Relaxed structures: Cu2ZnSnSe4

Biaxial strain was applied to Cu2ZnSnSe4 in the (001) plane. Positive strain is tensile. The atoms and the rest of the lattice relaxed, so that the only stress is the imposed one.

Cu2ZnSnSe4 (I-42m), -1.2% biaxial strain in the (001) plane, relaxed in r2SCAN (VASP):
{"group": "I-42m", "cell": {"a": 5.623, "c": 11.589}, "sites": [["Cu", "4d", 0, 0.5, 0.25], ["Se", "8i", 0.2408, 0.2408, 0.8662], ["Sn", "2b", 0, 0, 0.5], ["Zn", "2a", 0, 0, 0]]}

Cu2ZnSnSe4 (I-42m), -1.2% biaxial strain in the (001) plane, relaxed in PBE (VASP):
{"group": "I-42m", "cell": {"a": 5.699, "c": 11.7}, "sites": [["Cu", "4d", 0, 0.5, 0.25], ["Se", "8i", 0.2405, 0.2405, 0.8653], ["Sn", "2b", 0, 0, 0.5], ["Zn", "2a", 0, 0, 0]]}

Cu2ZnSnSe4 (I-42m), +1.2% biaxial strain in the (001) plane, relaxed in r2SCAN (VASP):
{"group": "I-42m", "cell": {"a": 5.759, "c": 11.249}, "sites": [["Cu", "4d", 0, 0.5, 0.25], ["Se", "8i", 0.2416, 0.2416, 0.8654], ["Sn", "2b", 0, 0, 0.5], ["Zn", "2a", 0, 0, 0]]}

Cu2ZnSnSe4 (I-42m), +1.2% biaxial strain in the (001) plane, relaxed in PBE (VASP):
{"group": "I-42m", "cell": {"a": 5.837, "c": 11.364}, "sites": [["Cu", "4d", 0, 0.5, 0.25], ["Se", "8i", 0.2414, 0.2414, 0.8644], ["Sn", "2b", 0, 0, 0.5], ["Zn", "2a", 0, 0, 0]]}

Cu2ZnSnSe4 (I-42m), +2.4% biaxial strain in the (001) plane, relaxed in r2SCAN (VASP):
{"group": "I-42m", "cell": {"a": 5.827, "c": 11.078}, "sites": [["Cu", "4d", 0, 0.5, 0.25], ["Se", "8i", 0.242, 0.242, 0.8649], ["Sn", "2b", 0, 0, 0.5], ["Zn", "2a", 0, 0, 0]]}

Cu2ZnSnSe4 (I-42m), +2.4% biaxial strain in the (001) plane, relaxed in PBE (VASP):
{"group": "I-42m", "cell": {"a": 5.907, "c": 11.192}, "sites": [["Cu", "4d", 0, 0.5, 0.25], ["Se", "8i", 0.2417, 0.2417, 0.8639], ["Sn", "2b", 0, 0, 0.5], ["Zn", "2a", 0, 0, 0]]}

Cu2ZnSnSe4 (I-42m), +2.4% biaxial strain in the (001) plane, other dimensions held, relaxed in r2SCAN (VASP):
{"group": "I-42m", "cell": {"a": 5.827, "c": 11.42}, "sites": [["Cu", "4d", 0, 0.5, 0.25], ["Se", "8i", 0.2424, 0.2424, 0.8658], ["Sn", "2b", 0, 0, 0.5], ["Zn", "2a", 0, 0, 0]]}

Cu2ZnSnSe4 (I-42m), +2.4% biaxial strain in the (001) plane, other dimensions held, relaxed in PBE (VASP):
{"group": "I-42m", "cell": {"a": 5.907, "c": 11.533}, "sites": [["Cu", "4d", 0, 0.5, 0.25], ["Se", "8i", 0.2421, 0.2421, 0.8648], ["Sn", "2b", 0, 0, 0.5], ["Zn", "2a", 0, 0, 0]]}
